Tetragonal SrCo2Pb2 from first principles

SrCo2Pb2 was modelled from BaIr2Sn2 (I4/mmm) by replacing Ir by Co, then replacing Ba by Sr, then replacing Sn by Pb.

Our DFT code relaxed the cell in r2SCAN, with our DFT code's soft PAW datasets, plane waves to 500 eV, Gaussian smearing of 0.1 eV. A copy was also relaxed with the hybrid HSE06 (our DFT code), PBEsol (our DFT code) and the machine-learned potential SevenNet-0.

Computing times, on virtual CPUs of a shared AMD EPYC server
Method | k-points | One run
r2SCAN (our DFT code) | 9×9×9 | 60 s on 1 CPU
r2SCAN (VASP) | 9×9×9 | not given
PBEsol (our DFT code) | 9×9×9 | 36 s on 1 CPU
r2SCAN-L (VASP) | 9×9×9 | not given
MS2 (VASP) | 9×9×9 | not given
HSE06 (our DFT code) | 7×7×7 | 52 s on 4 CPUs
SevenNet-0 | n/a | under 1 s on 1 CPU
PBEsol+DMFT (w2dynamics) | 10×10×10 | not given
One run is the wall time to compute the 5-atom cell from scratch, at fixed geometry with those k-points, plus any analysis of its bands, orbitals and charges, which differs between methods. DMFT's k-points and times are for primitive cells, which can have fewer atoms, and one run covers its bands and all the iterations of its loop.

The properties listed below are for a state with no moment on Co. HSE06 tends to make a metal's bands too wide and its moments too large, so a GGA is often nearer to measurement. The density of states is a broadened average over interpolated bands, and can be 20% or more from the value at the Fermi level itself.

data_SrCo2Pb2
_symmetry_space_group_name_H-M 'I4/mmm'
_symmetry_Int_Tables_number 139
_cell_length_a 4.346
_cell_length_b 4.346
_cell_length_c 11.845
_cell_angle_alpha 90
_cell_angle_beta 90
_cell_angle_gamma 90
loop_
_atom_site_label
_atom_site_fract_x
_atom_site_fract_y
_atom_site_fract_z
Pb1 0 0 0.3632
Sr1 0 0 0
Co1 0 0.5 0.25

At 0 K, r2SCAN finds no imaginary vibration at the zone centre, though local-orbital PBEsol in the program CP2K finds almost no stiffness against one strain. In r2SCAN it is unstable against its elements.

Property | r2SCAN | HSE06 | PBEsol | SevenNet-0
Formation energy (eV/atom) | 0.148 | 0.321 | 0.100 | 0.167
Volume per atom (Å³) | 22.37 | 22.23 | 21.79 | 22.78
Bulk modulus (GPa) | n/a | 67 | 69 | n/a
Density of states at E_F (states/eV per atom) | 0.54 | 0.24 | 0.72 | n/a
Shear modulus (GPa) | n/a | 36 | 24 | n/a
Debye temperature from elasticity (K) | n/a | 233 | 190 | n/a
Highest phonon at Γ (cm⁻¹) | 215 | 224 | 216 | 182

It has no band gap in r2SCAN, and the states at the Fermi level are mainly Co d. It has none in HSE06 either. Dynamical mean-field theory (PBEsol+DMFT in w2dynamics; U = 7.3 eV and J = 0.88 eV on Co d) describes the paramagnet at 600 K. Such results depend on U and J. The paramagnet is a Fermi liquid. It has a mass enhancement of 1.7 and no large unscreened d moment.